Relaxed structures: NaPb3

In NaPb3, every Pb atom was replaced by Zn or Ge. Each began in the structure of NaPb3, and the atoms and the lattice relaxed within its symmetry.

NaPb3 (Pm-3m), relaxed in PBE+D3(BJ) (GPAW):
{"group": "Pm-3m", "cell": {"a": 4.851}, "sites": [["Na", "1a", 0, 0, 0], ["Pb", "3c", 0, 0.5, 0.5]]}

NaPb3 (Pm-3m), relaxed in r2SCAN (GPAW):
{"group": "Pm-3m", "cell": {"a": 4.886}, "sites": [["Na", "1a", 0, 0, 0], ["Pb", "3c", 0, 0.5, 0.5]]}

NaZn3 (Pm-3m), unstable to distortion according to a learned potential, relaxed in PBE+D3(BJ) (GPAW):
{"group": "Pm-3m", "cell": {"a": 4.065}, "sites": [["Na", "1a", 0, 0, 0], ["Zn", "3c", 0, 0.5, 0.5]]}

NaZn3 (Pm-3m), unstable to distortion according to a learned potential, relaxed in r2SCAN (GPAW):
{"group": "Pm-3m", "cell": {"a": 4.096}, "sites": [["Na", "1a", 0, 0, 0], ["Zn", "3c", 0, 0.5, 0.5]]}

NaGe3 (Pm-3m), unstable to distortion according to a learned potential, relaxed in PBE+D3(BJ) (GPAW):
{"group": "Pm-3m", "cell": {"a": 4.224}, "sites": [["Ge", "3c", 0, 0.5, 0.5], ["Na", "1a", 0, 0, 0]]}

NaGe3 (Pm-3m), unstable to distortion according to a learned potential, relaxed in r2SCAN (GPAW):
{"group": "Pm-3m", "cell": {"a": 4.244}, "sites": [["Ge", "3c", 0, 0.5, 0.5], ["Na", "1a", 0, 0, 0]]}
